Relaxed structures: Rb4Sr8Bi4O19F

A second F atom was put on O sites at different distances from the first, in F-doped RbSr2BiO5. All runs used one cell of 36 atoms, in which the atoms and the lattice relaxed.

Rb4Sr8Bi4O19F (Fmmm), spin-polarized, relaxed in r2SCAN:
{"group": "Fmmm", "cell": {"a": 8.585, "b": 12.678, "c": 23.3}, "sites": [["Bi", "8c", 0, 0.25, 0.25], ["Bi", "8g", 0.2409, 0, 0], ["F", "4b", 0, 0, 0.5], ["O", "4a", 0, 0, 0], ["O", "8f", 0.25, 0.25, 0.25], ["O", "16m", 0, 0.139, 0.3168], ["O", "16m", 0, 0.1406, 0.1815], ["O", "32p", 0.2421, 0.1106, 0.4308], ["Rb", "8d", 0.25, 0, 0.25], ["Rb", "8h", 0, 0.2487, 0.5], ["Sr", "8i", 0, 0, 0.1129], ["Sr", "8i", 0, 0, 0.3873], ["Sr", "16j", 0.25, 0.25, 0.1398]]}

Rb4Sr8Bi4O19F (Fmmm), spin-polarized, relaxed in PBEsol:
{"group": "Fmmm", "cell": {"a": 8.573, "b": 12.599, "c": 23.192}, "sites": [["Bi", "8c", 0, 0.25, 0.25], ["Bi", "8g", 0.2412, 0, 0], ["F", "4b", 0, 0, 0.5], ["O", "4a", 0, 0, 0], ["O", "8f", 0.25, 0.25, 0.25], ["O", "16m", 0, 0.1383, 0.3177], ["O", "16m", 0, 0.1401, 0.1805], ["O", "32p", 0.2419, 0.111, 0.4307], ["Rb", "8d", 0.25, 0, 0.25], ["Rb", "8h", 0, 0.2488, 0.5], ["Sr", "8i", 0, 0, 0.1128], ["Sr", "8i", 0, 0, 0.3873], ["Sr", "16j", 0.25, 0.25, 0.1399]]}

Rb4Sr8Bi4O19F (Fmmm), spin-polarized, relaxed in r2SCAN+D4:
{"group": "Fmmm", "cell": {"a": 8.562, "b": 12.638, "c": 23.262}, "sites": [["Bi", "8c", 0, 0.25, 0.25], ["Bi", "8g", 0.2411, 0, 0], ["F", "4b", 0, 0, 0.5], ["O", "4a", 0, 0, 0], ["O", "8f", 0.25, 0.25, 0.25], ["O", "16m", 0, 0.1387, 0.3167], ["O", "16m", 0, 0.1405, 0.1815], ["O", "32p", 0.242, 0.1109, 0.4308], ["Rb", "8d", 0.25, 0, 0.25], ["Rb", "8h", 0, 0.2487, 0.5], ["Sr", "8i", 0, 0, 0.1129], ["Sr", "8i", 0, 0, 0.3872], ["Sr", "16j", 0.25, 0.25, 0.1398]]}

Rb2Sr4Bi2O9F (P1), close pair, relaxed in r2SCAN:
36
Lattice="4.3368 6.3774 -0.0169 -4.2802 6.3387 -0.0362 -4.2825 -0.0683 11.7392" pbc="T T T"
Bi 2.113 9.609 -0.019
Bi -2.029 9.61 0.126
O 0.091 9.961 0.12
O -1.778 4.628 1.474
O 1.878 4.808 1.505
O 2.145 8.237 1.598
O -2.008 8.346 2.033
Sr 0.063 3.176 2.668
Sr 0.092 9.446 2.711
Sr -2.058 6.313 3.264
Sr 2.173 6.4 3.286
O -4.21 4.949 4.196
O 0.011 4.918 4.315
O -4.353 7.729 4.282
O 0.152 7.713 4.345
Bi -4.255 6.302 5.807
O -2.103 6.34 5.836
Rb -2.106 9.441 5.783
O -2.072 12.574 5.806
Rb -2.083 3.12 5.897
Bi 0.05 6.298 5.886
O -4.256 4.859 7.344
O 0.098 4.869 7.438
O -4.261 7.665 7.411
O 0.008 7.667 7.477
Sr -6.38 6.059 8.314
Sr -2.16 6.376 8.428
Sr -4.124 3.169 9.057
Sr -4.372 9.477 9.064
F -6.374 7.999 9.58
O -2.158 4.506 9.93
O -6.157 4.466 10.131
O -2.39 8.09 10.223
F -4.356 2.657 11.598
Rb -4.25 6.302 11.703
Rb -0.285 6.315 11.692

Rb2Sr4Bi2O9F (P1), close pair, relaxed in PBEsol:
36
Lattice="4.3344 6.3478 -0.0239 -4.2674 6.3022 -0.0384 -4.2812 -0.0803 11.6796" pbc="T T T"
Bi 2.121 9.559 -0.033
Bi -2.027 9.558 0.124
O 0.097 9.939 0.121
O -1.732 4.608 1.466
O 1.838 4.801 1.501
O 2.15 8.192 1.599
O -1.988 8.306 2.03
Sr 0.062 3.163 2.65
Sr 0.107 9.388 2.687
Sr -2.046 6.273 3.236
Sr 2.171 6.371 3.265
O -4.171 4.921 4.144
O -4.369 7.699 4.245
O -0.014 4.886 4.279
O 0.183 7.681 4.312
Bi -4.243 6.267 5.768
O -2.093 6.352 5.799
Rb -2.101 9.388 5.755
O -2.057 12.446 5.765
Rb -2.062 3.11 5.851
Bi 0.057 6.263 5.856
O -4.218 4.826 7.314
O 0.094 4.833 7.414
O -4.27 7.627 7.379
O 0.028 7.628 7.457
Sr -6.359 6.017 8.274
Sr -2.161 6.34 8.377
Sr -4.088 3.15 9.003
Sr -4.364 9.415 9.017
F -6.331 7.936 9.564
O -2.15 4.474 9.864
O -6.111 4.413 10.046
O -2.435 8.016 10.163
F -4.34 2.575 11.506
Rb -4.267 6.252 11.639
Rb -0.399 6.259 11.624

Rb2Sr4Bi2O9F (P1), close pair, relaxed in r2SCAN+D4:
36
Lattice="4.3268 6.3597 -0.0167 -4.267 6.3188 -0.0365 -4.2701 -0.0695 11.72" pbc="T T T"
Bi 2.111 9.583 -0.019
Bi -2.021 9.577 0.123
O 0.095 9.931 0.118
O -1.767 4.617 1.474
O 1.88 4.794 1.503
O 2.144 8.209 1.594
O -2.001 8.318 2.034
Sr 0.062 3.166 2.663
Sr 0.092 9.419 2.705
Sr -2.051 6.292 3.258
Sr 2.17 6.381 3.278
O -4.196 4.933 4.186
O 0.011 4.902 4.305
O -4.343 7.71 4.278
O 0.155 7.695 4.34
Bi -4.243 6.282 5.798
O -2.096 6.324 5.828
Rb -2.097 9.413 5.771
O -2.063 12.531 5.795
Rb -2.077 3.11 5.887
Bi 0.052 6.278 5.875
O -4.243 4.837 7.329
O 0.098 4.85 7.426
O -4.252 7.641 7.403
O 0.012 7.645 7.467
Sr -6.362 6.039 8.3
Sr -2.149 6.358 8.416
Sr -4.111 3.156 9.042
Sr -4.357 9.447 9.049
F -6.363 7.977 9.564
O -2.15 4.498 9.917
O -6.14 4.461 10.117
O -2.373 8.068 10.201
F -4.341 2.648 11.579
Rb -4.238 6.281 11.682
Rb -0.275 6.293 11.673

Rb2Sr4Bi2O9F (Pmmm), middle pair, relaxed in r2SCAN:
{"group": "Pmmm", "cell": {"a": 4.319, "b": 6.355, "c": 11.746}, "sites": [["Bi", "1c", 0, 0, 0.5], ["Bi", "1f", 0.5, 0.5, 0], ["F", "1e", 0, 0.5, 0], ["O", "1d", 0.5, 0, 0.5], ["O", "4u", 0, 0.2206, 0.3663], ["O", "4v", 0.5, 0.2775, 0.1419], ["Rb", "1a", 0, 0, 0], ["Rb", "1h", 0.5, 0.5, 0.5], ["Sr", "2r", 0, 0.5, 0.2298], ["Sr", "2s", 0.5, 0, 0.2815]]}

Rb2Sr4Bi2O9F (Pmmm), middle pair, relaxed in PBEsol:
{"group": "Pmmm", "cell": {"a": 4.315, "b": 6.316, "c": 11.688}, "sites": [["Bi", "1c", 0, 0, 0.5], ["Bi", "1f", 0.5, 0.5, 0], ["F", "1e", 0, 0.5, 0], ["O", "1d", 0.5, 0, 0.5], ["O", "4u", 0, 0.2217, 0.3649], ["O", "4v", 0.5, 0.2768, 0.1426], ["Rb", "1a", 0, 0, 0], ["Rb", "1h", 0.5, 0.5, 0.5], ["Sr", "2r", 0, 0.5, 0.2297], ["Sr", "2s", 0.5, 0, 0.2815]]}

Rb2Sr4Bi2O9F (Pmmm), middle pair, relaxed in r2SCAN+D4:
{"group": "Pmmm", "cell": {"a": 4.308, "b": 6.336, "c": 11.728}, "sites": [["Bi", "1c", 0, 0, 0.5], ["Bi", "1f", 0.5, 0.5, 0], ["F", "1e", 0, 0.5, 0], ["O", "1d", 0.5, 0, 0.5], ["O", "4u", 0, 0.221, 0.3663], ["O", "4v", 0.5, 0.2771, 0.142], ["Rb", "1a", 0, 0, 0], ["Rb", "1h", 0.5, 0.5, 0.5], ["Sr", "2r", 0, 0.5, 0.2297], ["Sr", "2s", 0.5, 0, 0.2815]]}

Rb2Sr4Bi2O9F (Cm), far pair, relaxed in r2SCAN:
{"group": "Cm", "cell": {"a": 12.686, "b": 8.656, "c": 13.318, "beta": 117.95}, "sites": [["Bi", "2a", 0.2472, 0.5, 0.4855], ["Bi", "2a", 0.2524, 0, 0.4996], ["Bi", "4b", 0.2477, 0.2608, 0.0001], ["F", "2a", 0.2285, 0.5, 0.6847], ["F", "2a", 0.2605, 0, 0.9999], ["O", "2a", 0.0702, 0.5, 0.3177], ["O", "2a", 0.0755, 0, 0.3547], ["O", "2a", 0.2035, 0, 0.6333], ["O", "2a", 0.2311, 0.5, 0.0031], ["O", "2a", 0.3055, 0, 0.3697], ["O", "2a", 0.3146, 0.5, 0.3692], ["O", "2a", 0.4291, 0, 0.6404], ["O", "2a", 0.4332, 0.5, 0.6518], ["O", "4b", 0.0727, 0.2447, 0.8685], ["O", "4b", 0.2036, 0.2281, 0.1296], ["O", "4b", 0.2464, 0.2413, 0.4988], ["O", "4b", 0.292, 0.2469, 0.8689], ["O", "4b", 0.4224, 0.2631, 0.1296], ["Rb", "2a", 0.4964, 0.5, 0.9938], ["Rb", "2a", 0.4973, 0, 0.008], ["Rb", "4b", 0.4983, 0.2645, 0.5007], ["Sr", "2a", 0.124, 0.5, 0.7857], ["Sr", "2a", 0.1398, 0, 0.7758], ["Sr", "2a", 0.3612, 0, 0.2226], ["Sr", "2a", 0.3695, 0.5, 0.2244], ["Sr", "4b", 0.137, 0.2449, 0.2754], ["Sr", "4b", 0.3601, 0.2594, 0.7185]]}

Rb2Sr4Bi2O9F (Cm), far pair, relaxed in PBEsol:
{"group": "Cm", "cell": {"a": 12.629, "b": 8.633, "c": 13.251, "beta": 117.99}, "sites": [["Bi", "2a", 0.2486, 0.5, 0.4849], ["Bi", "2a", 0.2526, 0, 0.5005], ["Bi", "4b", 0.2475, 0.2607, 0.0002], ["F", "2a", 0.221, 0.5, 0.6768], ["F", "2a", 0.2671, 0, 0.9992], ["O", "2a", 0.0716, 0.5, 0.3158], ["O", "2a", 0.0764, 0, 0.3518], ["O", "2a", 0.2001, 0, 0.6331], ["O", "2a", 0.2239, 0.5, 0.0045], ["O", "2a", 0.3097, 0, 0.3721], ["O", "2a", 0.3185, 0.5, 0.3692], ["O", "2a", 0.4288, 0, 0.6453], ["O", "2a", 0.4319, 0.5, 0.6538], ["O", "4b", 0.0718, 0.2407, 0.8668], ["O", "4b", 0.2038, 0.2216, 0.1306], ["O", "4b", 0.2449, 0.2427, 0.4994], ["O", "4b", 0.2917, 0.2529, 0.8674], ["O", "4b", 0.4237, 0.266, 0.1309], ["Rb", "2a", 0.497, 0, 0.0078], ["Rb", "2a", 0.4977, 0.5, 0.9948], ["Rb", "4b", 0.4988, 0.2651, 0.501], ["Sr", "2a", 0.1252, 0.5, 0.786], ["Sr", "2a", 0.1383, 0, 0.7758], ["Sr", "2a", 0.3619, 0, 0.2235], ["Sr", "2a", 0.3711, 0.5, 0.2241], ["Sr", "4b", 0.1375, 0.2439, 0.2752], ["Sr", "4b", 0.3596, 0.2599, 0.7188]]}

Rb2Sr4Bi2O9F (Cm), far pair, relaxed in r2SCAN+D4:
{"group": "Cm", "cell": {"a": 12.648, "b": 8.633, "c": 13.291, "beta": 117.92}, "sites": [["Bi", "2a", 0.247, 0.5, 0.4857], ["Bi", "2a", 0.2524, 0, 0.4996], ["Bi", "4b", 0.2476, 0.2607, 0], ["F", "2a", 0.2287, 0.5, 0.6847], ["F", "2a", 0.2608, 0, 0.9997], ["O", "2a", 0.0699, 0.5, 0.3173], ["O", "2a", 0.0754, 0, 0.3546], ["O", "2a", 0.2038, 0, 0.6337], ["O", "2a", 0.2305, 0.5, 0.0032], ["O", "2a", 0.306, 0, 0.3699], ["O", "2a", 0.3148, 0.5, 0.3693], ["O", "2a", 0.4295, 0, 0.6404], ["O", "2a", 0.4332, 0.5, 0.6513], ["O", "4b", 0.0724, 0.2442, 0.8684], ["O", "4b", 0.2034, 0.2279, 0.1297], ["O", "4b", 0.2463, 0.2413, 0.4989], ["O", "4b", 0.2921, 0.2473, 0.8687], ["O", "4b", 0.4226, 0.2631, 0.1296], ["Rb", "2a", 0.4964, 0.5, 0.9938], ["Rb", "2a", 0.4974, 0, 0.0081], ["Rb", "4b", 0.4984, 0.2642, 0.5007], ["Sr", "2a", 0.1242, 0.5, 0.7858], ["Sr", "2a", 0.1396, 0, 0.7758], ["Sr", "2a", 0.3611, 0, 0.2225], ["Sr", "2a", 0.3694, 0.5, 0.2244], ["Sr", "4b", 0.137, 0.245, 0.2754], ["Sr", "4b", 0.3602, 0.2592, 0.7186]]}
